Relaxed structures: TaNbAsP

A uniaxial stress strained TaNbAsP along [010]. Positive strain is tensile. Indices refer to the conventional cell of the ordered crystal (Pmm2). The atoms and the rest of the lattice relaxed, so that the only stress is the imposed one.

TaNbAsP (Pmm2), relaxed in PBEsol (GPAW):
{"group": "Pmm2", "cell": {"a": 3.354, "b": 3.397, "c": 11.453}, "sites": [["As", "1a", 0, 0, 0.9172], ["As", "1d", 0.5, 0.5, 0.4172], ["Nb", "1b", 0, 0.5, 0.7452], ["Nb", "1d", 0.5, 0.5, 0.0041], ["P", "1b", 0, 0.5, 0.1676], ["P", "1c", 0.5, 0, 0.6679], ["Ta", "1a", 0, 0, 0.5047], ["Ta", "1c", 0.5, 0, 0.2455]]}

TaNbAsP (Pmm2), -1.6% uniaxial strain along [010], relaxed in PBEsol (GPAW):
{"group": "Pmm2", "cell": {"a": 3.342, "b": 3.374, "c": 11.522}, "sites": [["As", "1a", 0, 0, 0.0828], ["As", "1d", 0.5, 0.5, 0.5827], ["Nb", "1c", 0.5, 0, 0.255], ["Nb", "1d", 0.5, 0.5, 0.9953], ["P", "1b", 0, 0.5, 0.3326], ["P", "1c", 0.5, 0, 0.833], ["Ta", "1a", 0, 0, 0.4944], ["Ta", "1b", 0, 0.5, 0.7547]]}

TaNbAsP (Pmm2), -0.8% uniaxial strain along [010], relaxed in PBEsol (GPAW):
{"group": "Pmm2", "cell": {"a": 3.364, "b": 3.369, "c": 11.487}, "sites": [["As", "1a", 0, 0, 0.9172], ["As", "1d", 0.5, 0.5, 0.4173], ["Nb", "1b", 0, 0.5, 0.7451], ["Nb", "1d", 0.5, 0.5, 0.0044], ["P", "1b", 0, 0.5, 0.1673], ["P", "1c", 0.5, 0, 0.6677], ["Ta", "1a", 0, 0, 0.5051], ["Ta", "1c", 0.5, 0, 0.2454]]}

TaNbAsP (Pmm2), +0.8% uniaxial strain along [010], relaxed in PBEsol (GPAW):
{"group": "Pmm2", "cell": {"a": 3.344, "b": 3.424, "c": 11.42}, "sites": [["As", "1a", 0, 0, 0.9173], ["As", "1d", 0.5, 0.5, 0.4172], ["Nb", "1b", 0, 0.5, 0.7453], ["Nb", "1d", 0.5, 0.5, 0.0038], ["P", "1b", 0, 0.5, 0.1679], ["P", "1c", 0.5, 0, 0.6682], ["Ta", "1a", 0, 0, 0.5043], ["Ta", "1c", 0.5, 0, 0.2456]]}

TaNbAsP (Pmm2), +1.6% uniaxial strain along [010], relaxed in PBEsol (GPAW):
{"group": "Pmm2", "cell": {"a": 3.335, "b": 3.451, "c": 11.389}, "sites": [["As", "1a", 0, 0, 0.9173], ["As", "1d", 0.5, 0.5, 0.4172], ["Nb", "1b", 0, 0.5, 0.7453], ["Nb", "1d", 0.5, 0.5, 0.0036], ["P", "1b", 0, 0.5, 0.1682], ["P", "1c", 0.5, 0, 0.6685], ["Ta", "1a", 0, 0, 0.5038], ["Ta", "1c", 0.5, 0, 0.2457]]}

TaNbAsP (Pmm2), +1.6% uniaxial strain along [010], other dimensions held, relaxed in PBEsol (GPAW):
{"group": "Pmm2", "cell": {"a": 3.354, "b": 3.451, "c": 11.453}, "sites": [["As", "1a", 0, 0, 0.9173], ["As", "1d", 0.5, 0.5, 0.4172], ["Nb", "1b", 0, 0.5, 0.7453], ["Nb", "1d", 0.5, 0.5, 0.0038], ["P", "1b", 0, 0.5, 0.168], ["P", "1c", 0.5, 0, 0.6682], ["Ta", "1a", 0, 0, 0.5041], ["Ta", "1c", 0.5, 0, 0.2457]]}
